Computed properties of NbW3Se8 (Pm)

NbW3Se8 was modelled from NbW3Te8 (Pm; itself made from WTe2 by substitution) by replacing Te by Se.

VASP relaxed the cell in r2SCAN+D3(BJ), with PBE PAW potentials (Se, Nb_sv, W_sv), a 450 eV cutoff, Gaussian smearing of 0.1 eV. A copy was also relaxed with rev-vdW-DF2 (VASP).

Computing times, on virtual CPUs of a shared Intel Xeon server
Method | k-points | One run
r2SCAN+D3(BJ) (VASP) | 5×9×3 | not given
r2SCAN+D3(BJ) (GPAW) | 5×9×3 | 3.8 min on 8 CPUs
rev-vdW-DF2 (VASP) | 5×9×3 | not given
r2SCAN (VASP) | 5×9×3 | not given
One run is the wall time to compute the 12-atom cell from scratch, at fixed geometry with those k-points, plus any analysis of its bands, orbitals and charges, which differs between methods.

The density of states is a broadened average over interpolated bands, and can be 20% or more from the value at the Fermi level itself.

Property | Method and value
Formation energy (eV/atom) | r2SCAN+D3(BJ) gives −0.600, rev-vdW-DF2 gives −0.535
Volume per atom (Å³) | r2SCAN+D3(BJ) gives 21.07, rev-vdW-DF2 gives 21.09
Density of states within 0.4 eV of E_F (states/eV per atom) | r2SCAN+D3(BJ) gives 0.33, rev-vdW-DF2 gives 0.36

It has no band gap in r2SCAN+D3(BJ), and the states at the Fermi level are mainly Se p and W d.

data_NbW3Se8
_symmetry_space_group_name_H-M 'Pm'
_symmetry_Int_Tables_number 6
_cell_length_a 5.999
_cell_length_b 3.322
_cell_length_c 12.734
_cell_angle_alpha 90
_cell_angle_beta 94.92
_cell_angle_gamma 90
loop_
_atom_site_label
_atom_site_fract_x
_atom_site_fract_y
_atom_site_fract_z
Nb1 0.0479 0.5 0.5122
Se1 0.157 0.5 0.9
Se2 0.795 0 0.3946
Se3 0.3117 0.5 0.3626
Se4 0.6449 0 0.8605
Se5 0.192 0 0.6553
Se6 0.8644 0.5 0.1537
Se7 0.3525 0 0.1144
Se8 0.6837 0.5 0.619
W1 0.9446 0 0.0138
W2 0.5649 0.5 0.0004
W3 0.4415 0 0.5041